Crystal record: LaScPb (I4/mmm)

LaScPb was built from LaScSb (I4/mmm) by replacing Sb by Ge, then replacing Ge by Pb.

The DFT code relaxed the cell in PBEsol, with the DFT code's soft PAW datasets, plane waves to 420 eV, Gaussian smearing of 0.1 eV. A copy was also relaxed with the machine-learned potential PET-OMAD-S and r2SCAN.

Computing times, on virtual CPUs of a shared Intel Xeon (Granite Rapids) server
Method | k-points | One run
PBEsol | 8×8×8 | 94 s on 1 CPU
r2SCAN | 8×8×8 | 2 min on 1 CPU
PET-OMAD-S | n/a | under 1 s on 1 CPU
One run is the wall time to compute the 6-atom cell from scratch, at fixed geometry with those k-points, plus any analysis of its bands, orbitals and charges, which differs between methods.

The density of states is a broadened average over interpolated bands, and can be 20% or more from the value at the Fermi level itself.

Formation energy (eV/atom): PBEsol gives −0.521, PET-OMAD-S gives −0.489, r2SCAN gives −0.661
Volume per atom (Å³): PBEsol gives 29.19, PET-OMAD-S gives 29.19, r2SCAN gives 30.36
Bulk modulus (GPa): PBEsol gives 57, PET-OMAD-S gives 50, r2SCAN gives 57
Density of states at E_F (states/eV per atom): PBEsol gives 1.55, r2SCAN gives 1.42
Shear modulus (GPa): PBEsol gives 22, PET-OMAD-S gives 20, r2SCAN gives 28
Highest phonon at Γ (cm⁻¹): PBEsol gives 203, PET-OMAD-S gives 192, r2SCAN gives 201

It has no band gap in PBEsol, and the states at the Fermi level are mainly Sc d and La d.

At 0 K, PBEsol finds no imaginary vibration at the zone centre, though PET-OMAD-S finds it unstable, with imaginary vibration in a supercell of 48 atoms (down to 62i cm⁻¹).

data_LaScPb
_symmetry_space_group_name_H-M 'I4/mmm'
_symmetry_Int_Tables_number 139
_cell_length_a 4.57
_cell_length_b 4.57
_cell_length_c 16.777
_cell_angle_alpha 90
_cell_angle_beta 90
_cell_angle_gamma 90
loop_
_atom_site_label
_atom_site_fract_x
_atom_site_fract_y
_atom_site_fract_z
Sc1 0 0.5 0
Pb1 0 0 0.3758
La1 0 0 0.1733